Relaxed structures: CdGa2O4

Shear strain was applied to CdGa2O4 between [1-100] and [0001]. The strain is the decrease of the right angle between them, in hundredths of a radian. Indices refer to the conventional cell of the ordered crystal (R3m). Only the atoms relaxed in the strained cells.

CdGa2O4 (R3m), +1.5% shear strain between [1-100] and [0001], relaxed in PBEsol (VASP):
{"group": "Cm", "cell": {"a": 10.319, "b": 5.958, "c": 6.388, "beta": 121.71}, "sites": [["Cd", "2a", 0.0077, 0.5, 0.5286], ["Cd", "2a", 0.3612, 0.5, 0.5808], ["Ga", "2a", 0.001, 0.5, 0.0123], ["Ga", "2a", 0.0536, 0, 0.1468], ["Ga", "4b", 0.2553, 0.2464, 0.0073], ["O", "2a", 0.2315, 0.5, 0.197], ["O", "2a", 0.255, 0, 0.2353], ["O", "2a", 0.2627, 0.5, 0.8163], ["O", "2a", 0.2812, 0, 0.8371], ["O", "4b", 0.0298, 0.2491, 0.8371], ["O", "4b", 0.4879, 0.2431, 0.2285]]}

CdGa2O4 (R3m), +3% shear strain between [1-100] and [0001], relaxed in PBEsol (VASP):
{"group": "Cm", "cell": {"a": 10.32, "b": 5.958, "c": 6.345, "beta": 121.1}, "sites": [["Cd", "2a", 0.0068, 0.5, 0.5284], ["Cd", "2a", 0.3628, 0.5, 0.5805], ["Ga", "2a", 0.0016, 0.5, 0.0141], ["Ga", "2a", 0.0546, 0, 0.146], ["Ga", "4b", 0.2556, 0.2468, 0.0066], ["O", "2a", 0.2303, 0.5, 0.1969], ["O", "2a", 0.2556, 0, 0.2369], ["O", "2a", 0.2596, 0.5, 0.8116], ["O", "2a", 0.2831, 0, 0.8371], ["O", "4b", 0.031, 0.2468, 0.8396], ["O", "4b", 0.4862, 0.2448, 0.228]]}

CdGa2O4 (R3m), +4.5% shear strain between [1-100] and [0001], relaxed in PBEsol (VASP):
{"group": "Cm", "cell": {"a": 10.322, "b": 5.958, "c": 6.302, "beta": 120.48}, "sites": [["Cd", "2a", 0.0061, 0.5, 0.5284], ["Cd", "2a", 0.3643, 0.5, 0.5801], ["Ga", "2a", 0.0022, 0.5, 0.016], ["Ga", "2a", 0.055, 0, 0.1445], ["Ga", "4b", 0.2558, 0.247, 0.0061], ["O", "2a", 0.229, 0.5, 0.1969], ["O", "2a", 0.2558, 0, 0.2381], ["O", "2a", 0.2573, 0.5, 0.8078], ["O", "2a", 0.285, 0, 0.8372], ["O", "4b", 0.0321, 0.2448, 0.8417], ["O", "4b", 0.4846, 0.2464, 0.2277]]}
